Pt5Pd7 (Cm)

The starting structure is a calculated one from the Alexandria database (agm005538248).

Method
Structure relaxed by PBEsol in the program VASP. Relaxed separately: the machine-learned potential SevenNet-0.

Computing times, on virtual CPUs of a shared Intel Xeon server
Method | k-points | One run
PBEsol (VASP) | 8×8×4 | 2.6 min on 8 CPUs
r2SCAN (VASP) | 8×8×4 | 9.2 min on 12 CPUs
SevenNet-0 | n/a | under 1 s on 1 CPU
One run is the wall time to compute the 12-atom cell from scratch, at fixed geometry with those k-points, plus any analysis of its bands, orbitals and charges, which differs between methods.

The density of states is a broadened average over interpolated bands, and can be 20% or more from the value at the Fermi level itself.

Structure
{"space_group": "Cm (No. 8)", "abc_angstrom": [11.662, 3.894, 8.679], "angles": [90, 116.53, 90], "sites": [["Pd", "2a", 0.9999, 0, 0.9998], ["Pd", "2a", 0.0823, 0, 0.7494], ["Pd", "2a", 0.1667, 0, 0.5016], ["Pd", "2a", 0.2498, 0, 0.2514], ["Pd", "2a", 0.4166, 0, 0.7494], ["Pd", "2a", 0.5, 0, 0.4997], ["Pd", "2a", 0.8322, 0, 0.5005], ["Pt", "2a", 0.3332, 0, 0.9998], ["Pt", "2a", 0.5837, 0, 0.2508], ["Pt", "2a", 0.666, 0, 0.0003], ["Pt", "2a", 0.7494, 0, 0.7507], ["Pt", "2a", 0.9162, 0, 0.2506]]}

Stability
At 0 K, SevenNet-0 finds no imaginary vibration in a supercell of 48 atoms.

Properties
Property | Method and value
Formation energy (eV/atom) | PBEsol gives −0.020, SevenNet-0 gives −0.018
Volume per atom (Å³) | PBEsol gives 14.69, SevenNet-0 gives 15.54
Bulk modulus (GPa) | SevenNet-0 gives 189
Density of states within 0.4 eV of E_F (states/eV per atom) | PBEsol gives 1.62

It has no band gap in PBEsol, and the states at the Fermi level are mainly Pd d and Pt d. The force field EAM disagrees on the bulk modulus, giving 254 GPa.